Relaxed structures: La3Ga4

In La3Ga4, a fraction x of the Ga atoms was replaced by Al. Every composition used one cell of 7 atoms with 4 of these sites, and the atoms and the lattice relaxed.

La3Ga4 (Immm), relaxed in SG4 (VASP):
{"group": "Immm", "cell": {"a": 4.215, "b": 4.403, "c": 18.971}, "sites": [["Ga", "4i", 0, 0, 0.435], ["Ga", "4j", 0, 0.5, 0.1385], ["La", "2a", 0, 0, 0], ["La", "4j", 0, 0.5, 0.3141]]}

La3Ga4 (Immm), relaxed in r2SCAN+SOC (our DFT code):
{"group": "Immm", "cell": {"a": 4.255, "b": 4.536, "c": 19.094}, "sites": [["Ga", "4i", 0, 0, 0.435], ["Ga", "4j", 0, 0.5, 0.1389], ["La", "2a", 0, 0, 0], ["La", "4j", 0, 0.5, 0.3166]]}

La3Ga4 (Immm), relaxed in BLYP (SIESTA):
{"group": "Immm", "cell": {"a": 4.354, "b": 4.625, "c": 19.503}, "sites": [["Ga", "4i", 0, 0, 0.4346], ["Ga", "4j", 0, 0.5, 0.1426], ["La", "2a", 0, 0, 0], ["La", "4j", 0, 0.5, 0.3173]]}

La3AlGa3 (Imm2), relaxed in PBEsol (our DFT code):
{"group": "Imm2", "cell": {"a": 4.23, "b": 4.424, "c": 19.053}, "sites": [["Al", "2a", 0, 0, 0.5655], ["Ga", "2a", 0, 0, 0.4344], ["Ga", "2b", 0, 0.5, 0.1391], ["Ga", "2b", 0, 0.5, 0.8607], ["La", "2a", 0, 0, 0.9978], ["La", "2b", 0, 0.5, 0.3143], ["La", "2b", 0, 0.5, 0.6882]]}

La3AlGa3 (Imm2), relaxed in SG4 (VASP):
{"group": "Imm2", "cell": {"a": 4.234, "b": 4.413, "c": 19.078}, "sites": [["Al", "2a", 0, 0, 0.5654], ["Ga", "2a", 0, 0, 0.4344], ["Ga", "2b", 0, 0.5, 0.1388], ["Ga", "2b", 0, 0.5, 0.861], ["La", "2a", 0, 0, 0.9979], ["La", "2b", 0, 0.5, 0.3143], ["La", "2b", 0, 0.5, 0.6881]]}

La3Al2Ga2 (Immm), relaxed in PBEsol (our DFT code):
{"group": "Immm", "cell": {"a": 4.28, "b": 4.429, "c": 19.208}, "sites": [["Al", "4j", 0, 0.5, 0.1358], ["Ga", "4i", 0, 0, 0.4358], ["La", "2a", 0, 0, 0], ["La", "4j", 0, 0.5, 0.3144]]}

La3Al2Ga2 (Immm), relaxed in SG4 (VASP):
{"group": "Immm", "cell": {"a": 4.283, "b": 4.421, "c": 19.235}, "sites": [["Al", "4j", 0, 0.5, 0.1356], ["Ga", "4i", 0, 0, 0.4358], ["La", "2a", 0, 0, 0], ["La", "4j", 0, 0.5, 0.3145]]}

La3Al2Ga2 (Immm), relaxed in r2SCAN+SOC (our DFT code):
{"group": "Immm", "cell": {"a": 4.323, "b": 4.561, "c": 19.358}, "sites": [["Al", "4j", 0, 0.5, 0.1356], ["Ga", "4i", 0, 0, 0.436], ["La", "2a", 0, 0, 0], ["La", "4j", 0, 0.5, 0.3171]]}

La3Al2Ga2 (Immm), relaxed in HSE06 (our DFT code):
{"group": "Immm", "cell": {"a": 4.341, "b": 4.544, "c": 19.418}, "sites": [["Al", "4j", 0, 0.5, 0.1355], ["Ga", "4i", 0, 0, 0.4359], ["La", "2a", 0, 0, 0], ["La", "4j", 0, 0.5, 0.3176]]}

La3Al2Ga2 (Immm), relaxed in BLYP (SIESTA):
{"group": "Immm", "cell": {"a": 4.399, "b": 4.65, "c": 19.691}, "sites": [["Al", "4j", 0, 0.5, 0.1381], ["Ga", "4i", 0, 0, 0.4352], ["La", "2a", 0, 0, 0], ["La", "4j", 0, 0.5, 0.3172]]}

La3Al3Ga (Imm2), relaxed in PBEsol (our DFT code):
{"group": "Imm2", "cell": {"a": 4.315, "b": 4.426, "c": 19.351}, "sites": [["Al", "2a", 0, 0, 0.5638], ["Al", "2b", 0, 0.5, 0.1372], ["Al", "2b", 0, 0.5, 0.8638], ["Ga", "2a", 0, 0, 0.4347], ["La", "2a", 0, 0, 0.9983], ["La", "2b", 0, 0.5, 0.3146], ["La", "2b", 0, 0.5, 0.6876]]}

La3Al3Ga (Imm2), relaxed in SG4 (VASP):
{"group": "Imm2", "cell": {"a": 4.32, "b": 4.416, "c": 19.384}, "sites": [["Al", "2a", 0, 0, 0.5637], ["Al", "2b", 0, 0.5, 0.1369], ["Al", "2b", 0, 0.5, 0.864], ["Ga", "2a", 0, 0, 0.4348], ["La", "2a", 0, 0, 0.9983], ["La", "2b", 0, 0.5, 0.3148], ["La", "2b", 0, 0.5, 0.6875]]}

La3Al4 (Immm), relaxed in PBEsol (our DFT code):
{"group": "Immm", "cell": {"a": 4.365, "b": 4.381, "c": 19.588}, "sites": [["Al", "4i", 0, 0, 0.4346], ["Al", "4j", 0, 0.5, 0.1374], ["La", "2a", 0, 0, 0], ["La", "4j", 0, 0.5, 0.3116]]}

La3Al4 (Immm), relaxed in SG4 (VASP):
{"group": "Immm", "cell": {"a": 4.329, "b": 4.381, "c": 19.69}, "sites": [["Al", "4i", 0, 0, 0.4348], ["Al", "4j", 0, 0.5, 0.3632], ["La", "2a", 0, 0, 0], ["La", "4j", 0, 0.5, 0.1886]]}

La3Al4 (Immm), relaxed in r2SCAN+SOC (our DFT code):
{"group": "Immm", "cell": {"a": 4.391, "b": 4.575, "c": 19.642}, "sites": [["Al", "4i", 0, 0, 0.4346], ["Al", "4j", 0, 0.5, 0.1376], ["La", "2a", 0, 0, 0], ["La", "4j", 0, 0.5, 0.3153]]}

La3Al4 (Immm), relaxed in HSE06 (our DFT code):
{"group": "Immm", "cell": {"a": 4.393, "b": 4.557, "c": 19.669}, "sites": [["Al", "4i", 0, 0, 0.4349], ["Al", "4j", 0, 0.5, 0.1371], ["La", "2a", 0, 0, 0], ["La", "4j", 0, 0.5, 0.316]]}
